Magnetic moments of Zn2CrNi3O8 (R-3m)

The starting structure is that of Zn2CrFe3O8 (R-3m), with Fe replaced by Ni.

Method
VASP relaxed the atoms and the lattice in PBE+U, with PBE PAW potentials (O, Cr_pv, Ni_pv, Zn), a 520 eV cutoff, Gaussian smearing of 0.05 eV, U = 3.7 eV on Cr d, U = 6.2 eV on Ni d and 5×5×5 k-points along the computed cell's own vectors. r2SCAN was run once at that geometry, with no U, from the same starting spins. Its potential for Cr has the 3p shell in the core. The spins are collinear and spin–orbit coupling is left out, so no moment has an orbital part. An atom's moment is the part within a sphere round it, so the atoms' moments needn't add up to the cell's. In a test, such moments on V to Ni lay typically 0.2 to 0.4 μB from measured ordered moments. In a test, a search of spin orders like the one below ended with antiparallel spins for three in four known antiferromagnets, and with parallel ones for seven in eight ferromagnets.

Computing times, on virtual CPUs of a shared Intel Xeon server
Method | k-points | Work | Runs | Total CPU time
PBE+U (VASP) | 5×5×5 | 1 cell of 14 atoms, relaxed | 14 | 19 h
r2SCAN (VASP) | 5×5×5 | 1 cell of 14 atoms, fixed geometry | 1 | 20 min
A total includes any relaxation, mostly from another method's geometry, and further runs for band edges, spin states, other properties or references, whose cells and meshes can differ.

In a metal, r2SCAN tends to overstate moments. The PBE+U formation energy is against the pure elements, each relaxed by the same method but with no U on Cr or Ni. It includes the fitted corrections of Wang et al. (2021) that the Materials Project uses: −0.687 eV for each O, −1.999 eV for each Cr and −2.541 eV for each Ni. In a test on known compounds, such values lay typically 0.05 eV per atom from measured enthalpies, and over 0.18 in one case of ten. It doesn't show whether the crystal is stable against other compounds.

Results
Net spin moment of the 14-atom cell: PBE+U gives 6.00 μB, r2SCAN gives 6.00 μB
Formation energy: PBE+U gives −1.506 eV/atom
Volume: PBE+U gives 10.47 Å³ per atom

In PBE+U the state given has parallel spins, and no gap or one of under 0.1 eV. Its spins started with sizes of 4 μB on Cr and 3 μB on Ni. The crystal was first relaxed from a start with parallel spins, and two other patterns of signs were then tried at that geometry. The first state is the one given. The nearest other had antiparallel spins that cancel, and lay 70 meV per atom of Cr or Ni above it. An order that wasn't tried may lie lower. The relaxation kept the symmetry of the atoms and their starting spins. Any distortions of under 0.02 Å were then averaged out.

Structure
The crystal is trigonal, R-3m (No. 166, hexagonal axes), with a = 5.910 Å, c = 14.536 Å. These and the sites are of the conventional cell, and the computed one has 14 atoms.

Element | Site | Position | Spin moment in PBE+U (μB) | Spin moment in r2SCAN (μB)
O | 6c | 0, 0, 0.2360 | −0.21 | −0.06
O | 18h | 0.1515, 0.3030, 0.0842 | −0.12 | 0.00
Cr | 3a | 0, 0, 0 | 2.71 | 2.57
Ni | 9d | 0, 1/2, 1/2 | 1.51 | 1.15
Zn | 6c | 0, 0, 0.3735 | −0.02 | 0.01